Crystal record: KSbCrO3 (Imm2)

This crystal was built from KScCuO3 (Imm2; itself made from Sr2CuO3 by substitution) by replacing Sc by Y, then replacing Cu by Pd, then replacing Pd by Cr, then replacing Y by Sb.

Method
The DFT code relaxed the cell in PBEsol, with the DFT code's soft PAW datasets, plane waves to 420 eV, Gaussian smearing of 0.1 eV. That geometry also served for the hybrid HSE06 and r2SCAN. A copy was also relaxed with the machine-learned potential MACE-MPA-0.

Computing times, on virtual CPUs of a shared Intel Xeon (Granite Rapids) server
Method | k-points | One run
PBEsol | 11×11×11 | 60 s on 8 CPUs
r2SCAN | 11×11×11 | 3.4 min on 2 CPUs
HSE06 | 6×6×6 | 5.9 min on 2 CPUs
MACE-MPA-0 | n/a | under 1 s on 1 CPU
One run is the wall time to compute the 6-atom cell from scratch, at fixed geometry with those k-points, plus any analysis of its bands, orbitals and charges, which differs between methods.

A machine-learned potential finds that this structure, once disturbed, distorts and gains at least 228 meV per atom. The density of states is a broadened average over interpolated bands, and can be 20% or more from the value at the Fermi level itself. Bulk KSbCrO3 was computed with parallel spins. At its relaxed geometry under PBEsol, the lower of two antiparallel starts ends within 15 meV per magnetic atom, so the true order is left open.

Properties
Formation energy (eV/atom): PBEsol gives −1.206
Spin moment per atom (μB): PBEsol gives 0.47, HSE06 gives 0.58, r2SCAN gives 0.56
Volume per atom (Å³): PBEsol gives 14.59, MACE-MPA-0 gives 15.39
Density of states at E_F (states/eV per atom): PBEsol gives 0.28, r2SCAN gives 0.26

It has no band gap in PBEsol, and the states at the Fermi level are mainly Cr d, Sb p and O p.

Stability
At 0 K, MACE-MPA-0 finds it unstable, with imaginary vibration at the zone centre (down to 237i cm⁻¹).

Structure
Orthorhombic, Imm2 (No. 44), with a = 3.640 Å, b = 3.908 Å, c = 12.310 Å
O 2a (0, 0, 0.9975), 2b (1/2, 0, 0.1535), 2b (0, 1/2, 0.3279)
K 2b (1/2, 0, 0.3549)
Sb 2b (0, 1/2, 0.1673)
Cr 2b (0, 1/2, 0.4990)